Relaxed structures: ZrTaN

In ZrTaN, a fraction x of the Zr atoms was replaced by Hf. Every composition used one cell of 12 atoms with 4 of these sites, and the atoms and the lattice relaxed.

ZrTaN (P4/nmm), relaxed in BEEF-vdW (VASP):
{"group": "P4/nmm", "origin": 2, "cell": {"a": 3.347, "c": 7.852}, "sites": [["N", "2c", 0.25, 0.25, 0.1408], ["Ta", "2c", 0.25, 0.25, 0.4106], ["Zr", "2c", 0.25, 0.25, 0.8572]]}

ZrTaN (P4/nmm), relaxed in r2SCAN+SOC (our DFT code):
{"group": "P4/nmm", "origin": 2, "cell": {"a": 3.338, "c": 7.786}, "sites": [["N", "2c", 0.25, 0.25, 0.8591], ["Ta", "2c", 0.25, 0.25, 0.5885], ["Zr", "2c", 0.25, 0.25, 0.144]]}

ZrTaN (P4/nmm), relaxed in HSEsol (our DFT code):
{"group": "P4/nmm", "origin": 2, "cell": {"a": 3.307, "c": 7.731}, "sites": [["N", "2c", 0.25, 0.25, 0.8587], ["Ta", "2c", 0.25, 0.25, 0.5889], ["Zr", "2c", 0.25, 0.25, 0.1423]]}

HfZr3Ta4N4 (I4mm), relaxed in PBEsol (our DFT code):
{"group": "I4mm", "cell": {"a": 4.658, "c": 15.58}, "sites": [["Hf", "2a", 0, 0, 0.8207], ["N", "2a", 0, 0, 0.1791], ["N", "2a", 0, 0, 0.6811], ["N", "4b", 0, 0.5, 0.3204], ["Ta", "2a", 0, 0, 0.0445], ["Ta", "2a", 0, 0, 0.5452], ["Ta", "4b", 0, 0.5, 0.4552], ["Zr", "2a", 0, 0, 0.3205], ["Zr", "4b", 0, 0.5, 0.1788]]}

HfZr3Ta4N4 (I4mm), relaxed in BEEF-vdW (VASP):
{"group": "I4mm", "cell": {"a": 4.72, "c": 15.686}, "sites": [["Hf", "2a", 0, 0, 0.8213], ["N", "2a", 0, 0, 0.1795], ["N", "2a", 0, 0, 0.6819], ["N", "4b", 0, 0.5, 0.32], ["Ta", "2a", 0, 0, 0.0445], ["Ta", "2a", 0, 0, 0.5451], ["Ta", "4b", 0, 0.5, 0.4553], ["Zr", "2a", 0, 0, 0.3213], ["Zr", "4b", 0, 0.5, 0.1779]]}

HfZr3Ta4N4 (I4mm), relaxed in r2SCAN+SOC (our DFT code):
{"group": "I4mm", "cell": {"a": 4.709, "c": 15.548}, "sites": [["Hf", "2a", 0, 0, 0.8219], ["N", "2a", 0, 0, 0.1795], ["N", "2a", 0, 0, 0.6818], ["N", "4b", 0, 0.5, 0.3201], ["Ta", "2a", 0, 0, 0.0439], ["Ta", "2a", 0, 0, 0.5446], ["Ta", "4b", 0, 0.5, 0.4557], ["Zr", "2a", 0, 0, 0.3219], ["Zr", "4b", 0, 0.5, 0.1774]]}

HfZrTa2N2 (Imma), relaxed in PBEsol (our DFT code):
{"group": "Imma", "cell": {"a": 4.648, "b": 4.649, "c": 15.556}, "sites": [["Hf", "4e", 0, 0.25, 0.9289], ["N", "4e", 0, 0.25, 0.0686], ["N", "4e", 0, 0.25, 0.5705], ["Ta", "4e", 0, 0.25, 0.2049], ["Ta", "4e", 0, 0.25, 0.7055], ["Zr", "4e", 0, 0.25, 0.429]]}

HfZrTa2N2 (Imma), relaxed in BEEF-vdW (VASP):
{"group": "Imma", "cell": {"a": 4.707, "b": 4.707, "c": 15.668}, "sites": [["Hf", "4e", 0, 0.25, 0.9281], ["N", "4e", 0, 0.25, 0.0677], ["N", "4e", 0, 0.25, 0.5701], ["Ta", "4e", 0, 0.25, 0.2049], ["Ta", "4e", 0, 0.25, 0.7055], ["Zr", "4e", 0, 0.25, 0.428]]}

HfZrTa2N2 (Imma), relaxed in r2SCAN+SOC (our DFT code):
{"group": "Imma", "cell": {"a": 4.696, "b": 4.697, "c": 15.524}, "sites": [["Hf", "4e", 0, 0.25, 0.4275], ["N", "4e", 0, 0.25, 0.0701], ["N", "4e", 0, 0.25, 0.5679], ["Ta", "4e", 0, 0.25, 0.206], ["Ta", "4e", 0, 0.25, 0.7053], ["Zr", "4e", 0, 0.25, 0.9275]]}

HfZrTa2N2 (Imma), relaxed in HSE06 (our DFT code):
{"group": "Imma", "cell": {"a": 4.699, "b": 4.7, "c": 15.467}, "sites": [["Hf", "4e", 0, 0.25, 0.928], ["N", "4e", 0, 0.25, 0.0686], ["N", "4e", 0, 0.25, 0.5704], ["Ta", "4e", 0, 0.25, 0.2055], ["Ta", "4e", 0, 0.25, 0.706], ["Zr", "4e", 0, 0.25, 0.4282]]}

HfZrTa2N2 (Imma), relaxed in HSEsol (our DFT code):
{"group": "Imma", "cell": {"a": 4.661, "b": 4.662, "c": 15.412}, "sites": [["Hf", "4e", 0, 0.25, 0.5718], ["N", "4e", 0, 0.25, 0.4313], ["N", "4e", 0, 0.25, 0.9296], ["Ta", "4e", 0, 0.25, 0.2946], ["Ta", "4e", 0, 0.25, 0.7941], ["Zr", "4e", 0, 0.25, 0.0716]]}

Hf3ZrTa4N4 (I4mm), relaxed in PBEsol (our DFT code):
{"group": "I4mm", "cell": {"a": 4.637, "c": 15.542}, "sites": [["Hf", "2a", 0, 0, 0.1783], ["Hf", "4b", 0, 0.5, 0.321], ["N", "2a", 0, 0, 0.3183], ["N", "2a", 0, 0, 0.8201], ["N", "4b", 0, 0.5, 0.1813], ["Ta", "2a", 0, 0, 0.4549], ["Ta", "2a", 0, 0, 0.9555], ["Ta", "4b", 0, 0.5, 0.0449], ["Zr", "2a", 0, 0, 0.6784]]}

Hf3ZrTa4N4 (I4mm), relaxed in BEEF-vdW (VASP):
{"group": "I4mm", "cell": {"a": 4.693, "c": 15.653}, "sites": [["Hf", "2a", 0, 0, 0.1775], ["Hf", "4b", 0, 0.5, 0.3218], ["N", "2a", 0, 0, 0.3173], ["N", "2a", 0, 0, 0.8196], ["N", "4b", 0, 0.5, 0.1822], ["Ta", "2a", 0, 0, 0.4549], ["Ta", "2a", 0, 0, 0.9555], ["Ta", "4b", 0, 0.5, 0.0449], ["Zr", "2a", 0, 0, 0.6774]]}

Hf3ZrTa4N4 (I4mm), relaxed in r2SCAN+SOC (our DFT code):
{"group": "I4mm", "cell": {"a": 4.684, "c": 15.5}, "sites": [["Hf", "2a", 0, 0, 0.1769], ["Hf", "4b", 0, 0.5, 0.3224], ["N", "2a", 0, 0, 0.3176], ["N", "2a", 0, 0, 0.8197], ["N", "4b", 0, 0.5, 0.182], ["Ta", "2a", 0, 0, 0.4553], ["Ta", "2a", 0, 0, 0.956], ["Ta", "4b", 0, 0.5, 0.0443], ["Zr", "2a", 0, 0, 0.6769]]}

HfTaN (P4/nmm), relaxed in BEEF-vdW (VASP):
{"group": "P4/nmm", "origin": 2, "cell": {"a": 3.309, "c": 7.819}, "sites": [["Hf", "2c", 0.25, 0.25, 0.8551], ["N", "2c", 0.25, 0.25, 0.1346], ["Ta", "2c", 0.25, 0.25, 0.4102]]}

HfTaN (P4/nmm), relaxed in HSEsol (our DFT code):
{"group": "P4/nmm", "origin": 2, "cell": {"a": 3.285, "c": 7.682}, "sites": [["Hf", "2c", 0.25, 0.25, 0.1446], ["N", "2c", 0.25, 0.25, 0.863], ["Ta", "2c", 0.25, 0.25, 0.5885]]}
